Relaxed structures: Al8Te2Se3S3

Biaxial strain was applied to Al8Te2Se3S3 in the (100) plane. Positive strain is tensile. Indices refer to the conventional cell of the ordered crystal (Cm). The atoms and the rest of the lattice relaxed, so that the only stress is the imposed one.

Al8Te2Se3S3 (Cm), -0.75% biaxial strain in the (100) plane, relaxed in r2SCAN+D3(BJ) (VASP):
{"group": "Cm", "cell": {"a": 16.744, "b": 3.735, "c": 12.878, "beta": 95.79}, "sites": [["Al", "2a", 0.0014, 0.5, 0.7504], ["Al", "2a", 0.0041, 0.5, 0.2524], ["Al", "2a", 0.007, 0, 0.5018], ["Al", "2a", 0.1531, 0, 0.0248], ["Al", "2a", 0.1551, 0.5, 0.7811], ["Al", "2a", 0.1588, 0.5, 0.2648], ["Al", "2a", 0.1609, 0, 0.5232], ["Al", "2a", 0.499, 0.5, 0.0083], ["S", "2a", 0.4424, 0.5, 0.1673], ["S", "2a", 0.4464, 0.5, 0.6576], ["S", "2a", 0.4494, 0, 0.4125], ["Se", "2a", 0.2225, 0.5, 0.9554], ["Se", "2a", 0.2279, 0, 0.1934], ["Se", "2a", 0.4316, 0, 0.9112], ["Te", "2a", 0.2415, 0, 0.7081], ["Te", "2a", 0.245, 0.5, 0.4453]]}

Al8Te2Se3S3 (Cm), -0.75% biaxial strain in the (100) plane, relaxed in rev-vdW-DF2 (VASP):
{"group": "Cm", "cell": {"a": 16.672, "b": 3.756, "c": 12.949, "beta": 95.95}, "sites": [["Al", "2a", 0.0007, 0.5, 0.7501], ["Al", "2a", 0.0034, 0.5, 0.252], ["Al", "2a", 0.0062, 0, 0.5015], ["Al", "2a", 0.154, 0, 0.0252], ["Al", "2a", 0.1558, 0.5, 0.781], ["Al", "2a", 0.1595, 0.5, 0.2651], ["Al", "2a", 0.1613, 0, 0.5234], ["Al", "2a", 0.4986, 0.5, 0.0084], ["S", "2a", 0.4399, 0.5, 0.1667], ["S", "2a", 0.4439, 0.5, 0.6569], ["S", "2a", 0.447, 0, 0.4117], ["Se", "2a", 0.2252, 0.5, 0.9558], ["Se", "2a", 0.2309, 0, 0.1943], ["Se", "2a", 0.4289, 0, 0.9109], ["Te", "2a", 0.2438, 0, 0.7085], ["Te", "2a", 0.2471, 0.5, 0.4461]]}

Al8Te2Se3S3 (Cm), -1.5% biaxial strain in the (100) plane, relaxed in r2SCAN+D3(BJ) (VASP):
{"group": "Cm", "cell": {"a": 16.81, "b": 3.707, "c": 12.781, "beta": 95.57}, "sites": [["Al", "2a", 0.0016, 0.5, 0.7508], ["Al", "2a", 0.0044, 0.5, 0.2527], ["Al", "2a", 0.0076, 0, 0.5021], ["Al", "2a", 0.1526, 0, 0.0244], ["Al", "2a", 0.1548, 0.5, 0.7806], ["Al", "2a", 0.1585, 0.5, 0.265], ["Al", "2a", 0.161, 0, 0.5229], ["Al", "2a", 0.4991, 0.5, 0.0084], ["S", "2a", 0.4422, 0.5, 0.1678], ["S", "2a", 0.4463, 0.5, 0.6579], ["S", "2a", 0.4493, 0, 0.4131], ["Se", "2a", 0.2225, 0.5, 0.955], ["Se", "2a", 0.2279, 0, 0.1929], ["Se", "2a", 0.4311, 0, 0.9115], ["Te", "2a", 0.2417, 0, 0.7078], ["Te", "2a", 0.2455, 0.5, 0.4448]]}

Al8Te2Se3S3 (Cm), -1.5% biaxial strain in the (100) plane, relaxed in rev-vdW-DF2 (VASP):
{"group": "Cm", "cell": {"a": 16.74, "b": 3.728, "c": 12.851, "beta": 95.73}, "sites": [["Al", "2a", 0.001, 0.5, 0.7506], ["Al", "2a", 0.0038, 0.5, 0.2524], ["Al", "2a", 0.0067, 0, 0.5017], ["Al", "2a", 0.1535, 0, 0.0248], ["Al", "2a", 0.1554, 0.5, 0.7806], ["Al", "2a", 0.1593, 0.5, 0.2653], ["Al", "2a", 0.1612, 0, 0.523], ["Al", "2a", 0.4988, 0.5, 0.0084], ["S", "2a", 0.4399, 0.5, 0.1673], ["S", "2a", 0.4438, 0.5, 0.6573], ["S", "2a", 0.4467, 0, 0.4123], ["Se", "2a", 0.2253, 0.5, 0.9555], ["Se", "2a", 0.2308, 0, 0.1938], ["Se", "2a", 0.4285, 0, 0.9111], ["Te", "2a", 0.244, 0, 0.7081], ["Te", "2a", 0.2477, 0.5, 0.4457]]}

Al8Te2Se3S3 (Cm), -2.25% biaxial strain in the (100) plane, relaxed in r2SCAN+D3(BJ) (VASP):
{"group": "Cm", "cell": {"a": 16.871, "b": 3.678, "c": 12.684, "beta": 95.18}, "sites": [["Al", "2a", 0.0019, 0.5, 0.7514], ["Al", "2a", 0.0049, 0.5, 0.2535], ["Al", "2a", 0.0083, 0, 0.5028], ["Al", "2a", 0.1519, 0, 0.0238], ["Al", "2a", 0.1545, 0.5, 0.7796], ["Al", "2a", 0.1584, 0.5, 0.2648], ["Al", "2a", 0.161, 0, 0.5225], ["Al", "2a", 0.4991, 0.5, 0.0088], ["S", "2a", 0.442, 0.5, 0.1691], ["S", "2a", 0.446, 0.5, 0.6588], ["S", "2a", 0.4493, 0, 0.4144], ["Se", "2a", 0.2223, 0.5, 0.9539], ["Se", "2a", 0.2278, 0, 0.1916], ["Se", "2a", 0.4306, 0, 0.9123], ["Te", "2a", 0.2422, 0, 0.7069], ["Te", "2a", 0.2461, 0.5, 0.4436]]}

Al8Te2Se3S3 (Cm), -2.25% biaxial strain in the (100) plane, relaxed in rev-vdW-DF2 (VASP):
{"group": "Cm", "cell": {"a": 16.803, "b": 3.699, "c": 12.753, "beta": 95.33}, "sites": [["Al", "2a", 0.0012, 0.5, 0.7512], ["Al", "2a", 0.0043, 0.5, 0.2531], ["Al", "2a", 0.0075, 0, 0.5024], ["Al", "2a", 0.1528, 0, 0.0241], ["Al", "2a", 0.155, 0.5, 0.7796], ["Al", "2a", 0.159, 0.5, 0.2652], ["Al", "2a", 0.1614, 0, 0.5225], ["Al", "2a", 0.4986, 0.5, 0.0088], ["S", "2a", 0.4397, 0.5, 0.1685], ["S", "2a", 0.4437, 0.5, 0.6581], ["S", "2a", 0.4468, 0, 0.4136], ["Se", "2a", 0.225, 0.5, 0.9544], ["Se", "2a", 0.2306, 0, 0.1925], ["Se", "2a", 0.4279, 0, 0.9119], ["Te", "2a", 0.2444, 0, 0.7073], ["Te", "2a", 0.2484, 0.5, 0.4445]]}

Al8Te2Se3S3 (Cm), -2.25% biaxial strain in the (100) plane, other dimensions held, relaxed in r2SCAN+D3(BJ) (VASP):
{"group": "Cm", "cell": {"a": 16.657, "b": 3.678, "c": 12.683, "beta": 95.82}, "sites": [["Al", "2a", 0.001, 0.5, 0.7505], ["Al", "2a", 0.0038, 0.5, 0.2521], ["Al", "2a", 0.0066, 0, 0.5015], ["Al", "2a", 0.1535, 0, 0.0249], ["Al", "2a", 0.1552, 0.5, 0.781], ["Al", "2a", 0.1593, 0.5, 0.2653], ["Al", "2a", 0.161, 0, 0.5232], ["Al", "2a", 0.4988, 0.5, 0.0082], ["S", "2a", 0.4403, 0.5, 0.1669], ["S", "2a", 0.4444, 0.5, 0.6571], ["S", "2a", 0.4473, 0, 0.4119], ["Se", "2a", 0.2246, 0.5, 0.9558], ["Se", "2a", 0.2302, 0, 0.194], ["Se", "2a", 0.4295, 0, 0.9109], ["Te", "2a", 0.2434, 0, 0.7085], ["Te", "2a", 0.2472, 0.5, 0.4459]]}

Al8Te2Se3S3 (Cm), -2.25% biaxial strain in the (100) plane, other dimensions held, relaxed in rev-vdW-DF2 (VASP):
{"group": "Cm", "cell": {"a": 16.583, "b": 3.699, "c": 12.753, "beta": 95.82}, "sites": [["Al", "2a", 0.0003, 0.5, 0.7507], ["Al", "2a", 0.0032, 0.5, 0.2519], ["Al", "2a", 0.0058, 0, 0.5014], ["Al", "2a", 0.1544, 0, 0.0251], ["Al", "2a", 0.1558, 0.5, 0.7808], ["Al", "2a", 0.16, 0.5, 0.2654], ["Al", "2a", 0.1614, 0, 0.523], ["Al", "2a", 0.4984, 0.5, 0.0084], ["S", "2a", 0.4379, 0.5, 0.1668], ["S", "2a", 0.4419, 0.5, 0.6569], ["S", "2a", 0.4448, 0, 0.4116], ["Se", "2a", 0.2273, 0.5, 0.9559], ["Se", "2a", 0.2331, 0, 0.1944], ["Se", "2a", 0.4268, 0, 0.911], ["Te", "2a", 0.2455, 0, 0.7083], ["Te", "2a", 0.2494, 0.5, 0.4462]]}
